Computed properties of NaPbBrCl2 (P4/mmm)

NaPbBrCl2 was derived from CsSnBrI2 (P4/mmm; itself made from CsSnI3 by substitution) by replacing I by Cl, then replacing Sn by Pb, then replacing Cs by Na.

We optimised the atoms and lattice with plane-wave PBEsol in Quantum ESPRESSO, keeping the symmetry. We then ran the hybrid HSE06@PBE (GPAW) on the result. For comparison we relaxed it with the machine-learned potential SevenNet-l3i5.

Computing times, on virtual CPUs of a shared server
Method | k-points | One run
PBEsol (Quantum ESPRESSO) | 4×4×4 | 2.3 min on 1 CPU
HSE06@PBE (GPAW) | 3×3×2 | not given
SevenNet-l3i5 | n/a | under 1 s on 1 CPU
One run is the wall time to compute the 5-atom cell from scratch, at fixed geometry with those k-points, plus any analysis of its bands, orbitals and charges, which differs between methods.

A machine-learned potential finds that this structure, once disturbed, distorts and gains at least 180 meV per atom. Spin-orbit coupling is left out of the properties listed below, though the crystal holds Pb. The formation energy's elemental references include the Br2 molecule.

The crystal is tetragonal (P4/mmm). Its primitive cell in POSCAR format:
NaPbBrCl2
1.0
0 3.9331 -3.9331
0 3.9331 3.9331
5.8868 0 0
Br Pb Cl Na
1 1 2 1
Direct
0 0 0.5
0 0 0
0.5 0 0
0 0.5 0
0.5 0.5 0.5

Pb has 2 Br at 2.94 and 4 Cl at 2.78 Å.

Method | Band gap (eV) | Formation energy (eV/atom) | Volume per atom (Å³) | Bulk modulus (GPa)
PBEsol | 1.44 | −1.186 | 36.43 | n/a
HSE06@PBE | 2.06 | n/a | n/a | n/a
SevenNet-l3i5 | n/a | −1.189 | 38.21 | 20

In PBEsol the gap is direct; the valence edge is mainly Cl p, Pb s and Br p; the conduction edge is mainly Pb p.

At 0 K, SevenNet-l3i5 finds it unstable, with imaginary vibration at the zone centre (down to 82i cm⁻¹).